Relaxed structures: Cs3KS2

One point defect at a time was put into Cs3KS2: K vacancy; Cs-on-K antisite; Cs vacancy (site 1 of 3). The perfect cell has 24 atoms. Its lattice was held, and the atoms relaxed.

Cs3KS2 (P-4m2), relaxed in r2SCAN+rVV10 (our DFT code):
{"group": "P-4m2", "cell": {"a": 5.608, "c": 7.921}, "sites": [["Cs", "1a", 0, 0, 0], ["Cs", "1b", 0.5, 0.5, 0], ["Cs", "1c", 0.5, 0.5, 0.5], ["K", "1d", 0, 0, 0.5], ["S", "2g", 0, 0.5, 0.2611]]}

Cs3KS2 (P-4m2), relaxed in LDA (CP2K):
{"group": "P-4m2", "cell": {"a": 5.478, "c": 7.727}, "sites": [["Cs", "1a", 0, 0, 0], ["Cs", "1b", 0.5, 0.5, 0], ["Cs", "1c", 0.5, 0.5, 0.5], ["K", "1d", 0, 0, 0.5], ["S", "2g", 0, 0.5, 0.2595]]}

A neutral K vacancy in Cs3KS2 (P-4m2), 24-atom cell, spin-polarized, relaxed in r2SCAN (our DFT code):
{"group": "I-4m2", "cell": {"a": 11.325, "c": 16.001}, "sites": [["Cs", "2c", 0, 0.5, 0.25], ["Cs", "2d", 0, 0.5, 0.75], ["Cs", "4e", 0, 0, 0.2638], ["Cs", "8g", 0.24, 0.24, 0.5], ["Cs", "8h", 0.2497, 0.2503, 0.25], ["K", "2a", 0, 0, 0], ["K", "4f", 0, 0.5, 0.0025], ["S", "8i", 0, 0.2504, 0.8808], ["S", "8i", 0, 0.2662, 0.3739]]}

A neutral K vacancy in Cs3KS2 (P-4m2), 24-atom cell, spin-polarized, relaxed in PBEsol (our DFT code):
{"group": "I-4m2", "cell": {"a": 11.134, "c": 15.733}, "sites": [["Cs", "2c", 0, 0.5, 0.25], ["Cs", "2d", 0, 0.5, 0.75], ["Cs", "4e", 0, 0, 0.2639], ["Cs", "8g", 0.2393, 0.2393, 0.5], ["Cs", "8h", 0.2494, 0.2506, 0.25], ["K", "2a", 0, 0, 0], ["K", "4f", 0, 0.5, 0.0025], ["S", "8i", 0, 0.2506, 0.8802], ["S", "8i", 0, 0.2652, 0.3736]]}

A neutral K vacancy in Cs3KS2 (P-4m2), 24-atom cell, spin-polarized, relaxed in r2SCAN+rVV10 (our DFT code):
{"group": "I-4m2", "cell": {"a": 11.216, "c": 15.843}, "sites": [["Cs", "2c", 0, 0.5, 0.25], ["Cs", "2d", 0, 0.5, 0.75], ["Cs", "4e", 0, 0, 0.263], ["Cs", "8g", 0.2399, 0.2399, 0.5], ["Cs", "8h", 0.2499, 0.2501, 0.25], ["K", "2a", 0, 0, 0], ["K", "4f", 0, 0.5, 0.0021], ["S", "8i", 0, 0.2503, 0.8812], ["S", "8i", 0, 0.2656, 0.3741]]}

A neutral K vacancy in Cs3KS2 (P-4m2), 24-atom cell, spin-polarized, relaxed in LDA (CP2K):
{"group": "I-4m2", "cell": {"a": 10.956, "c": 15.454}, "sites": [["Cs", "2c", 0, 0.5, 0.25], ["Cs", "2d", 0, 0.5, 0.75], ["Cs", "4e", 0, 0, 0.2638], ["Cs", "8g", 0.2401, 0.2401, 0.5], ["Cs", "8h", 0.2494, 0.2506, 0.25], ["K", "2a", 0, 0, 0], ["K", "4f", 0, 0.5, 0.0025], ["S", "8i", 0, 0.2498, 0.8803], ["S", "8i", 0, 0.2649, 0.3739]]}

A neutral Cs-on-K antisite in Cs3KS2 (P-4m2), 24-atom cell, relaxed in r2SCAN (our DFT code):
{"group": "I-4m2", "cell": {"a": 11.325, "c": 16.001}, "sites": [["Cs", "2b", 0, 0, 0.5], ["Cs", "2c", 0, 0.5, 0.25], ["Cs", "2d", 0, 0.5, 0.75], ["Cs", "4e", 0, 0, 0.2496], ["Cs", "8g", 0.2496, 0.2496, 0], ["Cs", "8h", 0.2489, 0.2511, 0.25], ["K", "2a", 0, 0, 0], ["K", "4f", 0, 0.5, 0.0025], ["S", "8i", 0, 0.2488, 0.8805], ["S", "8i", 0, 0.257, 0.3781]]}

A neutral Cs-on-K antisite in Cs3KS2 (P-4m2), 24-atom cell, relaxed in PBEsol (our DFT code):
{"group": "I-4m2", "cell": {"a": 11.134, "c": 15.733}, "sites": [["Cs", "2b", 0, 0, 0.5], ["Cs", "2c", 0, 0.5, 0.25], ["Cs", "2d", 0, 0.5, 0.75], ["Cs", "4e", 0, 0, 0.2497], ["Cs", "8g", 0.2498, 0.2498, 0], ["Cs", "8h", 0.249, 0.251, 0.25], ["K", "2a", 0, 0, 0], ["K", "4f", 0, 0.5, 0.0021], ["S", "8i", 0, 0.249, 0.88], ["S", "8i", 0, 0.2562, 0.3777]]}

A neutral Cs-on-K antisite in Cs3KS2 (P-4m2), 24-atom cell, relaxed in r2SCAN+rVV10 (our DFT code):
{"group": "I-4m2", "cell": {"a": 11.216, "c": 15.843}, "sites": [["Cs", "2b", 0, 0, 0.5], ["Cs", "2c", 0, 0.5, 0.25], ["Cs", "2d", 0, 0.5, 0.75], ["Cs", "4e", 0, 0, 0.2499], ["Cs", "8g", 0.25, 0.25, 0], ["Cs", "8h", 0.2491, 0.2509, 0.25], ["K", "2a", 0, 0, 0], ["K", "4f", 0, 0.5, 0.0022], ["S", "8i", 0, 0.249, 0.8807], ["S", "8i", 0, 0.257, 0.378]]}

A neutral Cs-on-K antisite in Cs3KS2 (P-4m2), 24-atom cell, relaxed in LDA (CP2K):
{"group": "I-4m2", "cell": {"a": 10.956, "c": 15.454}, "sites": [["Cs", "2b", 0, 0, 0.5], ["Cs", "2c", 0, 0.5, 0.25], ["Cs", "2d", 0, 0.5, 0.75], ["Cs", "4e", 0, 0, 0.2491], ["Cs", "8g", 0.2498, 0.2498, 0], ["Cs", "8h", 0.249, 0.251, 0.25], ["K", "2a", 0, 0, 0], ["K", "4f", 0, 0.5, 0.0027], ["S", "8i", 0, 0.2489, 0.8801], ["S", "8i", 0, 0.256, 0.3774]]}

A neutral Cs vacancy (site 1 of 3) in Cs3KS2 (P-4m2), 24-atom cell, spin-polarized, relaxed in r2SCAN (our DFT code):
{"group": "I-4m2", "cell": {"a": 11.325, "c": 16.001}, "sites": [["Cs", "2b", 0, 0, 0.5], ["Cs", "4f", 0, 0.5, 0.0039], ["Cs", "8g", 0.2324, 0.2324, 0], ["Cs", "8h", 0.248, 0.252, 0.75], ["K", "2c", 0, 0.5, 0.25], ["K", "2d", 0, 0.5, 0.75], ["K", "4e", 0, 0, 0.2345], ["S", "8i", 0, 0.2558, 0.6286], ["S", "8i", 0, 0.2573, 0.1381]]}

A neutral Cs vacancy (site 1 of 3) in Cs3KS2 (P-4m2), 24-atom cell, spin-polarized, relaxed in PBEsol (our DFT code):
{"group": "I-4m2", "cell": {"a": 11.134, "c": 15.733}, "sites": [["Cs", "2b", 0, 0, 0.5], ["Cs", "4f", 0, 0.5, 0.0035], ["Cs", "8g", 0.2329, 0.2329, 0], ["Cs", "8h", 0.2486, 0.2514, 0.75], ["K", "2c", 0, 0.5, 0.25], ["K", "2d", 0, 0.5, 0.75], ["K", "4e", 0, 0, 0.2328], ["S", "8i", 0, 0.2554, 0.6284], ["S", "8i", 0, 0.2575, 0.137]]}

A neutral Cs vacancy (site 1 of 3) in Cs3KS2 (P-4m2), 24-atom cell, spin-polarized, relaxed in r2SCAN+rVV10 (our DFT code):
{"group": "I-4m2", "cell": {"a": 11.216, "c": 15.843}, "sites": [["Cs", "2b", 0, 0, 0.5], ["Cs", "4f", 0, 0.5, 0.004], ["Cs", "8g", 0.233, 0.233, 0], ["Cs", "8h", 0.2478, 0.2522, 0.75], ["K", "2c", 0, 0.5, 0.25], ["K", "2d", 0, 0.5, 0.75], ["K", "4e", 0, 0, 0.2363], ["S", "8i", 0, 0.2552, 0.6284], ["S", "8i", 0, 0.2567, 0.1381]]}

A neutral Cs vacancy (site 1 of 3) in Cs3KS2 (P-4m2), 24-atom cell, spin-polarized, relaxed in LDA (CP2K):
{"group": "I-4m2", "cell": {"a": 10.956, "c": 15.454}, "sites": [["Cs", "2b", 0, 0, 0.5], ["Cs", "4f", 0, 0.5, 0.0057], ["Cs", "8g", 0.2319, 0.2319, 0], ["Cs", "8h", 0.2472, 0.2528, 0.75], ["K", "2c", 0, 0.5, 0.25], ["K", "2d", 0, 0.5, 0.75], ["K", "4e", 0, 0, 0.2353], ["S", "8i", 0, 0.2559, 0.6267], ["S", "8i", 0, 0.2562, 0.1382]]}
